Relaxed structures: YInN2

Films of YInN2 with (110) faces were cut to different thicknesses. Each has the bulk's composition, and bare surfaces. Indices refer to the conventional cell of the ordered crystal (P4/mmm). On the cubic axes of the simpler crystal in which In and Y aren't told apart, (110) is of the type {100}. The in-plane lattice was held at the bulk's, and all atoms relaxed.

The (110) surface of YInN2 (P4/mmm), 7.2 Å film, relaxed in PBEsol (Quantum ESPRESSO):
12
Lattice="4.7677 0 0 0 4.7657 0 0 0 17.7693" pbc="T T F"
N 0 0 6.543
Y 0 2.383 6.505
In 2.384 0 6.605
N 2.384 2.383 6.607
Y 0 0 8.885
N 2.384 0 8.885
N 0 2.383 8.885
In 2.384 2.383 8.885
N 0 0 11.226
In 2.384 0 11.165
N 2.384 2.383 11.162
Y 0 2.383 11.264
